Crystal record: Sn2Zn3Se3Te2 (R-3m)

Sn2Zn3Se3Te2 was derived from Sn2Ge3Se3Te2 (R-3m; itself made from GeSe by substitution) by replacing Ge by Zn.

How was it computed?
The geometry is from r2SCAN (VASP, 500 eV cutoff) under symmetry constraints. Values from PBEsol (VASP) and the machine-learned potential PET-MAD-S 1.6 follow a separate relaxation.

Computing times, on virtual CPUs of a shared AMD EPYC server
Method | k-points | One run
r2SCAN (VASP) | 8×8×8 | 5.7 min on 16 CPUs
PBEsol (VASP) | 8×8×8 | 2.3 min on 8 CPUs
HSE06 (VASP) | 8×8×8 | 4.9 h on 16 CPUs
PET-MAD-S 1.6 | n/a | under 1 s on 1 CPU
One run is the wall time to compute the 10-atom cell from scratch, at fixed geometry with those k-points, plus any analysis of its bands, orbitals and charges, which differs between methods. HSE06 (VASP) takes its exact exchange from every second k-point along each axis.

A machine-learned potential finds that this structure, once disturbed, distorts and gains at least 76 meV per atom. The density of states is a broadened average over interpolated bands, and can be 20% or more from the value at the Fermi level itself.

What does the calculation predict?
Formation energy (eV/atom): r2SCAN gives −0.353, PBEsol gives −0.321, PET-MAD-S 1.6 gives −0.363
Volume per atom (Å³): r2SCAN gives 23.90, PBEsol gives 23.13, PET-MAD-S 1.6 gives 23.93
Density of states at E_F (states/eV per atom): r2SCAN gives 0.13, PBEsol gives 0.20

It has no band gap in r2SCAN. It has none in HSE06 either.

What is known of its stability?
At 0 K, PET-MAD-S 1.6 finds it unstable, with imaginary vibration at the zone centre (down to 32i cm⁻¹).

Where are the atoms?
The crystal is trigonal (R-3m). Its primitive cell in extended XYZ format, in Å:
10
Lattice="2.038 3.5298 0 -2.038 3.5298 0 0 -2.3532 16.6137" pbc="T T T"
Zn 0 4.706 11.538
Zn 0 2.353 8.307
Zn 0 0 5.076
Se 0 2.353 3.605
Se 0 0 0
Se 0 2.353 13.008
Sn 0 4.706 1.822
Sn 0 0 14.792
Te 0 0 9.966
Te 0 4.706 6.648